Computed properties of LaIr3Cu2 (P6/mmm)

LaIr3Cu2 was built from LaNi3Cu2 (P6/mmm) by replacing Ni by Ir.

Method
r2SCAN: meta-GGA DFT, gave the structure
PBEsol: plane-wave DFT, relaxed for itself

Computing times, on virtual CPUs of a shared AMD EPYC server
Method | k-points | One run
r2SCAN | 8×8×9 | 30 s on 1 CPU
PBEsol | 8×8×9 | 24 s on 1 CPU
r2SCAN+rVV10 | 8×8×9 | 19 s on 1 CPU
HSE06 | 7×7×7 | 48 s on 4 CPUs
One run is the wall time to compute the 6-atom cell from scratch, at fixed geometry with those k-points, plus any analysis of its bands, orbitals and charges, which differs between methods.

The plasma energy is the unscreened one, from the bands' slopes on the Fermi surface, which was sampled on a fine grid of its own, and not on the k-mesh. It is not the plasmon's energy, which is shifted by transitions between bands. Among metals that have been measured, Drude fits to optical data mostly come within 10% of such values for simple and noble metals. They are up to about 40% lower for transition metals and their compounds, and lower still for strongly correlated ones. The mean over directions is a root mean square. Spin-orbit coupling can matter with Ir: in tests on metals with 5d elements, it lowered the plasma energy by 5% typically and 17% at most. The resistivity is only the part that phonons cause in a perfect, ordered crystal, by the Boltzmann equation with harmonic phonons and no thermal expansion. In tests, half of 74 compounds measured 1.1 to 2 times r2SCAN's value, or 1.2 to 2.1 times PBEsol's, in part from their defects. A quarter measured more, carbides often several times as much, and a few about a third less than was computed. Spin-orbit coupling is left out, and can matter with Ir: in tests with Ta, W, Re, Ir and Pt, leaving it out put the resistivity 4 to 36% low. The mean over directions is the inverse of the mean conductivity, and is near a polycrystal's value.

Structure
data_LaIr3Cu2
_symmetry_space_group_name_H-M 'P6/mmm'
_symmetry_Int_Tables_number 191
_cell_length_a 5.337
_cell_length_b 5.337
_cell_length_c 4.054
_cell_angle_alpha 90
_cell_angle_beta 90
_cell_angle_gamma 120
loop_
_atom_site_label
_atom_site_fract_x
_atom_site_fract_y
_atom_site_fract_z
Ir1 0 0.5 0.5
Cu1 0.3333 0.6667 0
La1 0 0 0

Properties
Formation energy (eV/atom): r2SCAN gives −0.372, PBEsol gives −0.285
Volume per atom (Å³): r2SCAN gives 16.67, PBEsol gives 16.37
Resistivity from phonons at 300 K (mean over directions), in μΩ cm: r2SCAN gives 42.7, PBEsol gives 40.7
Drude plasma energy (mean over directions), in eV: r2SCAN gives 3.50, PBEsol gives 3.54

It has no band gap in r2SCAN, and the states at the Fermi level are mainly Ir d. It has none in HSE06 either.

Stability
At 0 K, r2SCAN finds no imaginary vibration in a supercell of 72 atoms.